Crystal record: TaW2Mo3 (Amm2)

TaW2Mo3 was built from NbW2Mo3 (Amm2; itself made from W by substitution) by replacing Nb by Ta.

How was it computed?
Structure relaxed by PBE in the program VASP. Relaxed separately: the machine-learned potential PET-OMat-S.

Computing times, on virtual CPUs of a shared server
Method | k-points | One run
PBE (VASP) | 11×9×9 | 4.4 min on 1 CPU
LAK (VASP) | 11×9×9 | 3.4 min on 4 CPUs
PET-OMat-S | n/a | under 1 s on 1 CPU
One run is the wall time to compute the 6-atom cell from scratch, at fixed geometry with those k-points, plus any analysis of its bands, orbitals and charges, which differs between methods.

The density of states is a broadened average over interpolated bands, and can be 20% or more from the value at the Fermi level itself.

What does the calculation predict?
Property | Method and value
Formation energy (eV/atom) | PBE gives −0.064, PET-OMat-S gives −0.066
Volume per atom (Å³) | PBE gives 16.28, PET-OMat-S gives 16.28
Bulk modulus (GPa) | PET-OMat-S gives 256
Density of states at E_F (states/eV per atom) | PBE gives 0.46

It has no band gap in PBE, and the states at the Fermi level are mainly Mo d and W d.

What is known of its stability?
At 0 K, PET-OMat-S finds no imaginary vibration in a supercell of 24 atoms.

Where are the atoms?
The crystal is orthorhombic (Amm2). Its primitive cell in extended XYZ format, in Å:
6
Lattice="3.1912 0 0 0 2.2648 6.7584 0 -2.2648 6.7584" pbc="T T T"
Ta 0 0 9.003
Mo 0 0 13.514
Mo 1.596 0 6.725
Mo 0 0 4.514
W 1.596 0 2.254
W 1.596 0 11.298